Relaxed structures: CdZn7S6Se2

In CdZn7S6Se2, every Cd atom was replaced by Mg or Hg. Each began in the structure of CdZn7S6Se2, and the atoms and the lattice relaxed within its symmetry.

MgZn7S6Se2 (P3m1), relaxed in r2SCAN:
{"group": "P3m1", "cell": {"a": 3.881, "c": 25.426}, "sites": [["Mg", "1a", 0, 0, 0.2511], ["S", "1a", 0, 0, 0.0958], ["S", "1a", 0, 0, 0.3477], ["S", "1a", 0, 0, 0.5906], ["S", "1a", 0, 0, 0.8432], ["S", "1b", "1/3", "2/3", 0.217], ["S", "1c", "2/3", "1/3", 0.4696], ["Se", "1b", "1/3", "2/3", 0.7163], ["Se", "1c", "2/3", "1/3", 0.9689], ["Zn", "1a", 0, 0, 0.0043], ["Zn", "1a", 0, 0, 0.4987], ["Zn", "1a", 0, 0, 0.7517], ["Zn", "1b", "1/3", "2/3", 0.1252], ["Zn", "1b", "1/3", "2/3", 0.6197], ["Zn", "1c", "2/3", "1/3", 0.3777], ["Zn", "1c", "2/3", "1/3", 0.8723]]}

MgZn7S6Se2 (P3m1), relaxed in PBEsol:
{"group": "P3m1", "cell": {"a": 3.858, "c": 25.302}, "sites": [["Mg", "1a", 0, 0, 0.2514], ["S", "1a", 0, 0, 0.0956], ["S", "1a", 0, 0, 0.3484], ["S", "1a", 0, 0, 0.5907], ["S", "1a", 0, 0, 0.8432], ["S", "1b", "1/3", "2/3", 0.2165], ["S", "1c", "2/3", "1/3", 0.47], ["Se", "1b", "1/3", "2/3", 0.7162], ["Se", "1c", "2/3", "1/3", 0.9686], ["Zn", "1a", 0, 0, 0.0042], ["Zn", "1a", 0, 0, 0.4989], ["Zn", "1a", 0, 0, 0.7518], ["Zn", "1b", "1/3", "2/3", 0.1248], ["Zn", "1b", "1/3", "2/3", 0.6197], ["Zn", "1c", "2/3", "1/3", 0.3781], ["Zn", "1c", "2/3", "1/3", 0.8721]]}

HgZn7S6Se2 (P3m1), relaxed in PBEsol (doubtful: two programs disagree under PBEsol):
{"group": "P3m1", "cell": {"a": 3.87, "c": 25.518}, "sites": [["Hg", "1a", 0, 0, 0.255], ["S", "1a", 0, 0, 0.092], ["S", "1a", 0, 0, 0.3529], ["S", "1a", 0, 0, 0.5924], ["S", "1a", 0, 0, 0.8422], ["S", "1b", "1/3", "2/3", 0.2112], ["S", "1c", "2/3", "1/3", 0.4728], ["Se", "1b", "1/3", "2/3", 0.7166], ["Se", "1c", "2/3", "1/3", 0.9664], ["Zn", "1a", 0, 0, 0.0015], ["Zn", "1a", 0, 0, 0.5015], ["Zn", "1a", 0, 0, 0.7517], ["Zn", "1b", "1/3", "2/3", 0.1205], ["Zn", "1b", "1/3", "2/3", 0.621], ["Zn", "1c", "2/3", "1/3", 0.3815], ["Zn", "1c", "2/3", "1/3", 0.8708]]}

MgZn7S6Se2 (P3m1), held on the lattice of CdZn7S6Se2, relaxed in r2SCAN:
{"group": "P3m1", "cell": {"a": 3.893, "c": 25.638}, "sites": [["Mg", "1a", 0, 0, 0.2511], ["S", "1a", 0, 0, 0.0956], ["S", "1a", 0, 0, 0.3477], ["S", "1a", 0, 0, 0.5906], ["S", "1a", 0, 0, 0.8431], ["S", "1b", "1/3", "2/3", 0.2168], ["S", "1c", "2/3", "1/3", 0.4696], ["Se", "1b", "1/3", "2/3", 0.7163], ["Se", "1c", "2/3", "1/3", 0.9688], ["Zn", "1a", 0, 0, 0.0043], ["Zn", "1a", 0, 0, 0.4989], ["Zn", "1a", 0, 0, 0.7518], ["Zn", "1b", "1/3", "2/3", 0.1252], ["Zn", "1b", "1/3", "2/3", 0.6199], ["Zn", "1c", "2/3", "1/3", 0.3779], ["Zn", "1c", "2/3", "1/3", 0.8724]]}

MgZn7S6Se2 (P3m1), held on the lattice of CdZn7S6Se2, relaxed in PBEsol:
{"group": "P3m1", "cell": {"a": 3.868, "c": 25.469}, "sites": [["Mg", "1a", 0, 0, 0.2514], ["S", "1a", 0, 0, 0.0954], ["S", "1a", 0, 0, 0.3483], ["S", "1a", 0, 0, 0.5907], ["S", "1a", 0, 0, 0.8431], ["S", "1b", "1/3", "2/3", 0.2163], ["S", "1c", "2/3", "1/3", 0.4699], ["Se", "1b", "1/3", "2/3", 0.7162], ["Se", "1c", "2/3", "1/3", 0.9686], ["Zn", "1a", 0, 0, 0.0042], ["Zn", "1a", 0, 0, 0.4991], ["Zn", "1a", 0, 0, 0.7519], ["Zn", "1b", "1/3", "2/3", 0.1248], ["Zn", "1b", "1/3", "2/3", 0.6198], ["Zn", "1c", "2/3", "1/3", 0.3782], ["Zn", "1c", "2/3", "1/3", 0.8722]]}
